Crystal record: Pb5TaSb3O15 (P3m1)

This crystal was modelled from Sr5Ta4O15 (P-3m1) by replacing 75% of the Ta by Sb in an ordered pattern, then replacing Sr by Pb.

How was it computed?
VASP relaxed the cell in r2SCAN, with PBE PAW potentials (O, Sb, Ta_pv, Pb_d), a 520 eV cutoff, Gaussian smearing of 0.02 eV. That geometry also served for the hybrid HSE06 (VASP).

Computing times, on virtual CPUs of a shared Intel Xeon server
Method | k-points | One run
r2SCAN (VASP) | 5×5×2 | not given
r2SCAN (GPAW) | 5×5×2 | 40 min on 8 CPUs
mBJ (VASP) | 5×5×2 | not given
TASK (VASP) | 5×5×2 | not given
TPSSh (VASP) | 3×3×1 | not given
HSE06 (VASP) | 3×3×1 | not given
One run is the wall time to compute the 24-atom cell from scratch, at fixed geometry with those k-points, plus any analysis of its bands, orbitals and charges, which differs between methods.

A machine-learned potential finds that this structure, once disturbed, distorts and gains at least 11 meV per atom. Spin-orbit coupling is left out of the properties listed below, though the crystal holds Pb and Sb.

Where are the atoms?
data_Pb5TaSb3O15
_symmetry_space_group_name_H-M 'P3m1'
_symmetry_Int_Tables_number 156
_cell_length_a 5.691
_cell_length_b 5.691
_cell_length_c 11.547
_cell_angle_alpha 90
_cell_angle_beta 90
_cell_angle_gamma 120
loop_
_atom_site_label
_atom_site_fract_x
_atom_site_fract_y
_atom_site_fract_z
O1 0.5002 0.0004 0.0003
O2 0.165 0.3301 0.8062
O3 0.3237 0.1618 0.1904
O4 0.1706 0.3412 0.3882
O5 0.3402 0.1701 0.6122
Pb1 0 0 0.0094
Pb2 0.3333 0.6667 0.2365
Pb3 0.6667 0.3333 0.7617
Pb4 0.3333 0.6667 0.5506
Pb5 0.6667 0.3333 0.451
Sb1 0 0 0.3071
Sb2 0 0 0.696
Ta1 0.3333 0.6667 0.8976
Sb3 0.6667 0.3333 0.0983

What is known of its stability?
At 0 K, the machine-learned potential MACE-MPA-0 finds it unstable, with imaginary vibration at the zone centre (down to 92i cm⁻¹).

What does the calculation predict?
Method | Band gap (eV) | Formation energy (eV/atom) | Volume per atom (Å³) | Harmonic-mean electron mass (m_e)
r2SCAN | 1.61 | −1.705 | 13.50 | 0.485
HSE06 | 2.27 | n/a | n/a | n/a

In r2SCAN the gap is indirect; the valence edge is mainly O p and Pb s; the conduction edge is mainly Sb s and O p. Local-orbital BLYP in the program SIESTA disagrees on the band gap, giving 0.99 eV.